Relaxed structures: AlAs

In AlAs, a fraction x of the As atoms was replaced by Sb. Every composition used one cell of 8 atoms with 4 of these sites, and the atoms and the lattice relaxed.

AlAs (Fm-3m), relaxed in rev-vdW-DF2 (VASP):
{"group": "Fm-3m", "cell": {"a": 5.297}, "sites": [["Al", "4a", 0, 0, 0], ["As", "4b", 0, 0, 0.5]]}

AlAs (Fm-3m), relaxed in OFR2 (VASP):
{"group": "Fm-3m", "cell": {"a": 5.25}, "sites": [["Al", "4a", 0, 0, 0], ["As", "4b", 0, 0, 0.5]]}

AlAs (Fm-3m), relaxed in HSE06 (our DFT code):
{"group": "Fm-3m", "cell": {"a": 5.254}, "sites": [["Al", "4a", 0, 0, 0], ["As", "4b", 0, 0, 0.5]]}

AlAs (Fm-3m), relaxed in HSE03 (our DFT code):
{"group": "Fm-3m", "cell": {"a": 5.261}, "sites": [["Al", "4a", 0, 0, 0], ["As", "4b", 0, 0, 0.5]]}

Al4SbAs3 (Pm-3m), unstable to distortion according to a learned potential, relaxed in PBEsol (our DFT code):
{"group": "Pm-3m", "cell": {"a": 5.376}, "sites": [["Al", "1a", 0, 0, 0], ["Al", "3c", 0, 0.5, 0.5], ["As", "3d", 0, 0, 0.5], ["Sb", "1b", 0.5, 0.5, 0.5]]}

Al4SbAs3 (Pm-3m), unstable to distortion according to a learned potential, relaxed in OFR2 (VASP):
{"group": "Pm-3m", "cell": {"a": 5.383}, "sites": [["Al", "1a", 0, 0, 0], ["Al", "3c", 0, 0.5, 0.5], ["As", "3d", 0, 0, 0.5], ["Sb", "1b", 0.5, 0.5, 0.5]]}

Al4SbAs3 (Pm-3m), unstable to distortion according to a learned potential, relaxed in HSE06 (our DFT code):
{"group": "Pm-3m", "cell": {"a": 5.382}, "sites": [["Al", "1a", 0, 0, 0], ["Al", "3c", 0, 0.5, 0.5], ["As", "3d", 0, 0, 0.5], ["Sb", "1b", 0.5, 0.5, 0.5]]}

Al4SbAs3 (Pm-3m), unstable to distortion according to a learned potential, relaxed in LDA (CP2K):
{"group": "Pm-3m", "cell": {"a": 5.341}, "sites": [["Al", "1a", 0, 0, 0], ["Al", "3c", 0, 0.5, 0.5], ["As", "3d", 0, 0, 0.5], ["Sb", "1b", 0.5, 0.5, 0.5]]}

Al2SbAs (P4/mmm), relaxed in r2SCAN (our DFT code):
{"group": "P4/mmm", "cell": {"a": 3.899, "c": 5.522}, "sites": [["Al", "1a", 0, 0, 0], ["Al", "1d", 0.5, 0.5, 0.5], ["As", "1c", 0.5, 0.5, 0], ["Sb", "1b", 0, 0, 0.5]]}

Al2SbAs (P4/mmm), relaxed in PBEsol (our DFT code):
{"group": "P4/mmm", "cell": {"a": 3.878, "c": 5.502}, "sites": [["Al", "1a", 0, 0, 0], ["Al", "1d", 0.5, 0.5, 0.5], ["As", "1c", 0.5, 0.5, 0], ["Sb", "1b", 0, 0, 0.5]]}

Al2SbAs (P4/mmm), relaxed in rev-vdW-DF2 (VASP):
{"group": "P4/mmm", "cell": {"a": 3.916, "c": 5.56}, "sites": [["Al", "1a", 0, 0, 0], ["Al", "1d", 0.5, 0.5, 0.5], ["As", "1c", 0.5, 0.5, 0], ["Sb", "1b", 0, 0, 0.5]]}

Al2SbAs (P4/mmm), relaxed in OFR2 (VASP):
{"group": "P4/mmm", "cell": {"a": 3.885, "c": 5.501}, "sites": [["Al", "1a", 0, 0, 0], ["Al", "1d", 0.5, 0.5, 0.5], ["As", "1c", 0.5, 0.5, 0], ["Sb", "1b", 0, 0, 0.5]]}

Al2SbAs (P4/mmm), relaxed in HSE06 (our DFT code):
{"group": "P4/mmm", "cell": {"a": 3.891, "c": 5.494}, "sites": [["Al", "1a", 0, 0, 0], ["Al", "1d", 0.5, 0.5, 0.5], ["As", "1c", 0.5, 0.5, 0], ["Sb", "1b", 0, 0, 0.5]]}

Al2SbAs (P4/mmm), relaxed in HSE03 (our DFT code):
{"group": "P4/mmm", "cell": {"a": 3.895, "c": 5.506}, "sites": [["Al", "1a", 0, 0, 0], ["Al", "1d", 0.5, 0.5, 0.5], ["As", "1c", 0.5, 0.5, 0], ["Sb", "1b", 0, 0, 0.5]]}

Al2SbAs (P4/mmm), relaxed in LDA (CP2K):
{"group": "P4/mmm", "cell": {"a": 3.854, "c": 5.466}, "sites": [["Al", "1a", 0, 0, 0], ["Al", "1d", 0.5, 0.5, 0.5], ["As", "1c", 0.5, 0.5, 0], ["Sb", "1b", 0, 0, 0.5]]}

Al4Sb3As (Pm-3m), unstable to distortion according to a learned potential, relaxed in PBEsol (our DFT code):
{"group": "Pm-3m", "cell": {"a": 5.595}, "sites": [["Al", "1b", 0.5, 0.5, 0.5], ["Al", "3d", 0, 0, 0.5], ["As", "1a", 0, 0, 0], ["Sb", "3c", 0, 0.5, 0.5]]}

Al4Sb3As (Pm-3m), unstable to distortion according to a learned potential, relaxed in OFR2 (VASP):
{"group": "Pm-3m", "cell": {"a": 5.601}, "sites": [["Al", "1b", 0.5, 0.5, 0.5], ["Al", "3d", 0, 0, 0.5], ["As", "1a", 0, 0, 0], ["Sb", "3c", 0, 0.5, 0.5]]}

Al4Sb3As (Pm-3m), unstable to distortion according to a learned potential, relaxed in HSE06 (our DFT code):
{"group": "Pm-3m", "cell": {"a": 5.608}, "sites": [["Al", "1b", 0.5, 0.5, 0.5], ["Al", "3d", 0, 0, 0.5], ["As", "1a", 0, 0, 0], ["Sb", "3c", 0, 0.5, 0.5]]}

Al4Sb3As (Pm-3m), unstable to distortion according to a learned potential, relaxed in LDA (CP2K):
{"group": "Pm-3m", "cell": {"a": 5.561}, "sites": [["Al", "1b", 0.5, 0.5, 0.5], ["Al", "3d", 0, 0, 0.5], ["As", "1a", 0, 0, 0], ["Sb", "3c", 0, 0.5, 0.5]]}

AlSb (Fm-3m), relaxed in r2SCAN (our DFT code):
{"group": "Fm-3m", "cell": {"a": 5.726}, "sites": [["Al", "4a", 0, 0, 0], ["Sb", "4b", 0, 0, 0.5]]}

AlSb (Fm-3m), relaxed in rev-vdW-DF2 (VASP):
{"group": "Fm-3m", "cell": {"a": 5.751}, "sites": [["Al", "4a", 0, 0, 0], ["Sb", "4b", 0, 0, 0.5]]}

AlSb (Fm-3m), relaxed in OFR2 (VASP):
{"group": "Fm-3m", "cell": {"a": 5.698}, "sites": [["Al", "4a", 0, 0, 0], ["Sb", "4b", 0, 0, 0.5]]}

AlSb (Fm-3m), relaxed in HSE06 (our DFT code):
{"group": "Fm-3m", "cell": {"a": 5.706}, "sites": [["Al", "4a", 0, 0, 0], ["Sb", "4b", 0, 0, 0.5]]}

AlSb (Fm-3m), relaxed in HSE03 (our DFT code):
{"group": "Fm-3m", "cell": {"a": 5.714}, "sites": [["Al", "4a", 0, 0, 0], ["Sb", "4b", 0, 0, 0.5]]}
